Tetragonal Ni5Sn2 from first principles

Ni5Sn2 was derived from Pt5Sn2 (P4/mmm) by replacing Pt by Ni.

We optimised the atoms and lattice with plane-wave PBEsol in our DFT code, keeping the symmetry. For comparison we relaxed it with the hybrid HSE06 (our DFT code), the machine-learned potential MACE-MPA-0 and r2SCAN (our DFT code).

Computing times, on virtual CPUs of a shared AMD EPYC server
Method | k-points | One run
PBEsol (our DFT code) | 9×9×5 | 21 s on 1 CPU
r2SCAN (our DFT code) | 9×9×5 | 21 s on 1 CPU
HSE06 (our DFT code) | 7×7×4 | 30 s on 4 CPUs
MACE-MPA-0 | n/a | under 1 s on 1 CPU
One run is the wall time to compute the 7-atom cell from scratch, at fixed geometry with those k-points, plus any analysis of its bands, orbitals and charges, which differs between methods.

The properties listed below are for a state with no moment on Ni. HSE06 tends to make a metal's bands too wide and its moments too large, so a GGA is often nearer to measurement. The density of states is a broadened average over interpolated bands, and can be 20% or more from the value at the Fermi level itself.

The crystal is tetragonal (P4/mmm). Its primitive cell in extended XYZ format, in Å:
7
Lattice="2.5969 0 2.5969 2.5969 0 -2.5969 0 7.1444 0" pbc="T T T"
Sn 0 3.572 0
Sn 2.597 0 0
Ni 0 0 0
Ni 1.298 1.799 -1.298
Ni 1.298 5.345 -1.298
Ni 1.298 1.799 1.298
Ni 1.298 5.345 1.298

At 0 K, PBEsol finds no imaginary vibration at the zone centre.

Property | PBEsol | HSE06 | MACE-MPA-0 | r2SCAN
Formation energy (eV/atom) | −0.126 | −0.113 | −0.092 | −0.048
Volume per atom (Å³) | 13.77 | 13.86 | 14.42 | 13.92
Bulk modulus (GPa) | 161 | 155 | 137 | 157
Density of states at E_F (states/eV per atom) | 0.44 | 0.24 | n/a | 0.43
Shear modulus (GPa) | 55 | 56 | 48 | 54
Debye temperature from elasticity (K) | 341 | 345 | 322 | 341
Highest phonon at Γ (cm⁻¹) | 262 | 258 | 231 | 258

It has no band gap in PBEsol, and the states at the Fermi level are mainly Ni d. It has none in HSE06 either. mBEEF in the program VASP has no result, as its relaxation didn't settle in 14 steps.